Relaxed structures: Ge5Si3

The amount of Sb in Ge5Si3 was varied, by putting it in place of one Si atom (site 3 of 3) in cells of 32 and 16 atoms. In each cell the atoms and the lattice relaxed.

Sb substituting for Si (site 3 of 3) in Ge5Si3 (P3m1), 8.33% Sb, relaxed in r2SCAN (VASP):
{"group": "P3m1", "cell": {"a": 7.956, "c": 12.924}, "sites": [["Ge", "1a", 0, 0, 0.1415], ["Ge", "1b", "1/3", "2/3", 0.656], ["Ge", "1b", "1/3", "2/3", 0.8464], ["Ge", "1c", "2/3", "1/3", 0.0917], ["Ge", "1c", "2/3", "1/3", 0.4078], ["Ge", "3d", 0.1694, 0.3388, 0.0898], ["Ge", "3d", 0.1797, 0.3593, 0.4122], ["Ge", "3d", 0.3335, 0.1667, 0.846], ["Ge", "3d", 0.3343, 0.1671, 0.6532], ["Ge", "3d", 0.5002, 0.0005, 0.1573], ["Sb", "1a", 0, 0, 0.3455], ["Si", "1c", "2/3", "1/3", 0.5936], ["Si", "1c", "2/3", "1/3", 0.9058], ["Si", "3d", 0.1671, 0.3343, 0.9046], ["Si", "3d", 0.1675, 0.335, 0.5967], ["Si", "3d", 0.5011, 0.0022, 0.3442]]}

Sb substituting for Si (site 3 of 3) in Ge5Si3 (P3m1), 8.33% Sb, relaxed in PBEsol (GPAW):
{"group": "P3m1", "cell": {"a": 7.97, "c": 12.944}, "sites": [["Ge", "1a", 0, 0, 0.1412], ["Ge", "1b", "1/3", "2/3", 0.6559], ["Ge", "1b", "1/3", "2/3", 0.8465], ["Ge", "1c", "2/3", "1/3", 0.0913], ["Ge", "1c", "2/3", "1/3", 0.4082], ["Ge", "3d", 0.1695, 0.3391, 0.0896], ["Ge", "3d", 0.1792, 0.3585, 0.4123], ["Ge", "3d", 0.3335, 0.1668, 0.8462], ["Ge", "3d", 0.3344, 0.1672, 0.6536], ["Ge", "3d", 0.5004, 0.0009, 0.1569], ["Sb", "1a", 0, 0, 0.3451], ["Si", "1c", "2/3", "1/3", 0.594], ["Si", "1c", "2/3", "1/3", 0.9056], ["Si", "3d", 0.1672, 0.3343, 0.9044], ["Si", "3d", 0.1673, 0.3345, 0.597], ["Si", "3d", 0.5015, 0.0029, 0.344]]}

Sb substituting for Si (site 3 of 3) in Ge5Si3 (P3m1), 8.33% Sb, relaxed in LDA (SIESTA):
{"group": "P3m1", "cell": {"a": 7.947, "c": 12.879}, "sites": [["Ge", "1a", 0, 0, 0.1415], ["Ge", "1b", "1/3", "2/3", 0.656], ["Ge", "1b", "1/3", "2/3", 0.8469], ["Ge", "1c", "2/3", "1/3", 0.0915], ["Ge", "1c", "2/3", "1/3", 0.4077], ["Ge", "3d", 0.1694, 0.3388, 0.0895], ["Ge", "3d", 0.1803, 0.3605, 0.4124], ["Ge", "3d", 0.3336, 0.1668, 0.8461], ["Ge", "3d", 0.3345, 0.1673, 0.6531], ["Ge", "3d", 0.5003, 0.0005, 0.157], ["Sb", "1a", 0, 0, 0.3463], ["Si", "1c", "2/3", "1/3", 0.5937], ["Si", "1c", "2/3", "1/3", 0.9055], ["Si", "3d", 0.167, 0.334, 0.9042], ["Si", "3d", 0.1674, 0.3349, 0.5972], ["Si", "3d", 0.5013, 0.0026, 0.3442]]}

Sb substituting for Si (site 3 of 3) in Ge5Si3 (P3m1), 16.7% Sb, relaxed in r2SCAN (VASP):
16
Lattice="1.9836 -3.4357 0 -3.9672 0 0 0 0 -26.7284" pbc="T T T"
Si 0 0 -25.212
Ge -1.984 -1.145 -24.429
Ge -1.984 -1.145 -21.935
Si 0 0 -21.155
Ge 0 0 -18.755
Si 0 -2.29 -17.967
Ge 0 -2.29 -15.548
Ge 0 0 -14.699
Si 0 0 -12.307
Ge -1.984 -1.145 -11.529
Ge -1.984 -1.145 -9.029
Si 0 0 -8.254
Ge 0 0 -5.85
Sb 0 -2.29 -4.566
Ge 0 -2.29 -1.707
Ge 0 0 -0.885

Sb substituting for Si (site 3 of 3) in Ge5Si3 (P3m1), 16.7% Sb, relaxed in PBEsol (GPAW):
16
Lattice="1.9911 -3.4486 0 -3.9821 0 0 0 0 -26.6082" pbc="T T T"
Si 0 0 -25.119
Ge -1.991 -1.15 -24.346
Ge -1.991 -1.15 -21.851
Si 0 0 -21.08
Ge 0 0 -18.675
Si 0 -2.299 -17.892
Ge 0 -2.299 -15.467
Ge 0 0 -14.624
Si 0 0 -12.226
Ge -1.991 -1.15 -11.46
Ge -1.991 -1.15 -8.96
Si 0 0 -8.203
Ge 0 0 -5.789
Sb 0 -2.299 -4.522
Ge 0 -2.299 -1.734
Ge 0 0 -0.917

Sb substituting for Si (site 3 of 3) in Ge5Si3 (P3m1), 16.7% Sb, relaxed in LDA (SIESTA):
16
Lattice="1.9829 -3.4345 0 -3.9658 0 0 0 0 -26.5972" pbc="T T T"
Si 0 0 -25.083
Ge -1.983 -1.145 -24.312
Ge -1.983 -1.145 -21.824
Si 0 0 -21.053
Ge 0 0 -18.659
Si 0 -2.29 -17.881
Ge 0 -2.29 -15.467
Ge 0 0 -14.623
Si 0 0 -12.236
Ge -1.983 -1.145 -11.476
Ge -1.983 -1.145 -8.984
Si 0 0 -8.228
Ge 0 0 -5.825
Sb 0 -2.29 -4.535
Ge 0 -2.29 -1.709
Ge 0 0 -0.881
